Triclinic Si5Ge7N16 from first principles

Si5Ge7N16 was derived from Si3N4 (P31c) by replacing 58.3% of the Si by Ge in an ordered pattern.

We optimised the atoms and lattice with plane-wave PBE in Quantum ESPRESSO. For comparison we relaxed it with the machine-learned potential SevenNet-0.

Computing times, on virtual CPUs of a shared server
Method | k-points | One run
PBE (Quantum ESPRESSO) | 3×3×3 | 4.4 min on 16 CPUs
r2SCAN (VASP) | 3×3×3 | not given
HSE06@PBE (GPAW) | 2×2×2 | not given
SevenNet-0 | n/a | under 1 s on 1 CPU
One run is the wall time to compute the 28-atom cell from scratch, at fixed geometry with those k-points, plus any analysis of its bands, orbitals and charges, which differs between methods.

The crystal is triclinic (P1). Its primitive cell in extended XYZ format, in Å:
28
Lattice="0.0296 0.0045 5.8622 8.069 -0.0084 0.0408 4.0272 7.019 0.0259" pbc="T T T"
N 9.284 2.724 2.739
N 5.839 4.544 2.847
N 1.803 2.414 5.78
N 9.186 6.65 2.798
N 8.124 0.112 5.842
N 6.749 2.236 4.4
N 12.026 6.932 2.939
N 4.115 2.401 3.751
N 10.761 4.782 1.482
N 5.246 0.321 5.692
N 5.261 4.292 5.639
N 8.136 4.604 0.822
N 6.765 2.173 1.37
N 2.54 0.121 4.382
N 10.816 4.827 4.333
N 6.551 6.965 1.365
Ge 6.425 3.979 1.161
Ge 8.331 6.413 1.167
Ge 4.329 0.602 4.103
Ge 7.712 1.74 2.896
Ge 5.721 6.394 2.942
Ge 2.402 3.02 4.1
Ge 3.709 5.307 5.808
Si 6.749 1.196 5.817
Si 9.494 3.579 1.218
Si 10.706 5.805 2.916
Si 5.472 3.42 4.134
Si 1.723 0.655 5.841

Property | PBE | SevenNet-0
Formation energy (eV/atom) | −0.476 | −0.545
Bulk modulus (GPa) | n/a | 176

In GPAW, PBE gives a formation energy of −0.415 eV/atom.

At 0 K, SevenNet-0 finds no imaginary vibration in a supercell of 56 atoms.